Relaxed structures: BaRhIn2

Films of BaRhIn2 with (001) faces were cut to different thicknesses. Each has the bulk's composition, and bare surfaces. The in-plane lattice was held at the bulk's, and all atoms relaxed.

BaRhIn2 (Cmcm), relaxed in r2SCAN (VASP):
{"group": "Cmcm", "cell": {"a": 4.533, "b": 11.495, "c": 8.029}, "sites": [["Ba", "4c", 0, 0.0492, 0.75], ["In", "8f", 0, 0.3322, 0.5555], ["Rh", "4c", 0, 0.2147, 0.25]]}

BaRhIn2 (Cmcm), relaxed in PBEsol (GPAW):
{"group": "Cmcm", "cell": {"a": 4.465, "b": 11.286, "c": 7.98}, "sites": [["Ba", "4c", 0, 0.0529, 0.75], ["In", "8f", 0, 0.3362, 0.555], ["Rh", "4c", 0, 0.2162, 0.25]]}

The (001) surface of BaRhIn2 (Cmcm), 4.0 Å film, relaxed in r2SCAN (VASP):
4
Lattice="6.1764 0.0513 0 -1.6985 4.2029 0 0 0 16.1355" pbc="T T F"
In 3.538 1.43 6.589
Ba 0.568 0.23 8.068
Rh 2.326 3.385 8.068
In 3.538 1.43 9.546

The (001) surface of BaRhIn2 (Cmcm), 4.0 Å film, relaxed in PBEsol (GPAW):
4
Lattice="6.0699 0.0449 0 -1.673 4.1399 0 0 0 16.1355" pbc="T T F"
In 3.495 1.412 6.578
Ba 0.579 0.234 8.068
Rh 2.223 3.306 8.068
In 3.495 1.412 9.557

The (001) surface of BaRhIn2 (Cmcm), 8.0 Å film, relaxed in r2SCAN (VASP):
8
Lattice="6.1764 0.0513 0 -1.6985 4.2029 0 0 0 20.1374" pbc="T T F"
In 3.422 1.383 6.663
Ba 0.497 0.201 7.922
Rh 2.218 3.341 8.046
In 3.553 1.436 9.71
In 0.925 2.819 10.428
Rh 2.26 0.913 12.092
Ba 3.981 4.053 12.216
In 1.056 2.871 13.474

The (001) surface of BaRhIn2 (Cmcm), 8.0 Å film, relaxed in PBEsol (GPAW):
8
Lattice="6.0699 0.0449 0 -1.673 4.1399 0 0 0 20.1374" pbc="T T F"
In 3.438 1.389 6.661
Ba 0.555 0.224 7.933
Rh 2.164 3.283 8.072
In 3.542 1.431 9.706
In 0.855 2.754 10.431
Rh 2.233 0.902 12.066
Ba 3.841 3.96 12.204
In 0.959 2.796 13.476

The (001) surface of BaRhIn2 (Cmcm), 12.0 Å film, relaxed in r2SCAN (VASP):
12
Lattice="6.1764 0.0513 0 -1.6985 4.2029 0 0 0 24.1394" pbc="T T F"
In 3.441 1.391 6.623
Ba 0.539 0.218 7.943
Rh 2.278 3.365 7.993
In 3.56 1.439 9.66
In 0.968 2.836 10.469
Rh 2.318 0.937 12.07
Ba 3.991 4.057 12.07
In 0.968 2.836 13.67
In 3.56 1.439 14.48
Rh 2.278 3.365 16.146
Ba 0.539 0.218 16.197
In 3.441 1.391 17.517

The (001) surface of BaRhIn2 (Cmcm), 12.0 Å film, relaxed in PBEsol (GPAW):
12
Lattice="6.0699 0.0449 0 -1.673 4.1399 0 0 0 24.1394" pbc="T T F"
In 3.433 1.387 6.632
Ba 0.571 0.231 7.979
Rh 2.194 3.295 8.033
In 3.529 1.426 9.673
In 0.896 2.77 10.479
Rh 2.27 0.917 12.07
Ba 3.863 3.969 12.07
In 0.896 2.77 13.66
In 3.529 1.426 14.466
Rh 2.194 3.295 16.107
Ba 0.571 0.231 16.161
In 3.433 1.387 17.507

The (001) surface of BaRhIn2 (Cmcm), 16.0 Å film, relaxed in r2SCAN (VASP):
16
Lattice="6.1764 0.0513 0 -1.6985 4.2029 0 0 0 28.1414" pbc="T T F"
In 3.419 1.382 6.612
Ba 0.497 0.201 7.92
Rh 2.223 3.343 7.997
In 3.524 1.424 9.65
In 0.897 2.807 10.452
Rh 2.273 0.919 12.042
Ba 3.943 4.038 12.064
In 0.951 2.829 13.623
In 3.527 1.425 14.518
Ba 0.535 0.216 16.078
Rh 2.205 3.336 16.099
In 3.581 1.447 17.689
In 0.953 2.83 18.492
Rh 2.255 0.911 20.144
Ba 3.98 4.053 20.222
In 1.059 2.873 21.53

The (001) surface of BaRhIn2 (Cmcm), 16.0 Å film, relaxed in PBEsol (GPAW):
16
Lattice="6.0699 0.0449 0 -1.673 4.1399 0 0 0 28.1414" pbc="T T F"
In 3.425 1.384 6.63
Ba 0.553 0.223 7.962
Rh 2.165 3.283 8.033
In 3.517 1.421 9.668
In 0.85 2.751 10.467
Rh 2.253 0.91 12.047
Ba 3.837 3.959 12.08
In 0.895 2.77 13.631
In 3.502 1.415 14.51
Ba 0.56 0.226 16.062
Rh 2.144 3.274 16.094
In 3.547 1.433 17.675
In 0.88 2.764 18.474
Rh 2.232 0.902 20.108
Ba 3.844 3.961 20.179
In 0.972 2.801 21.512
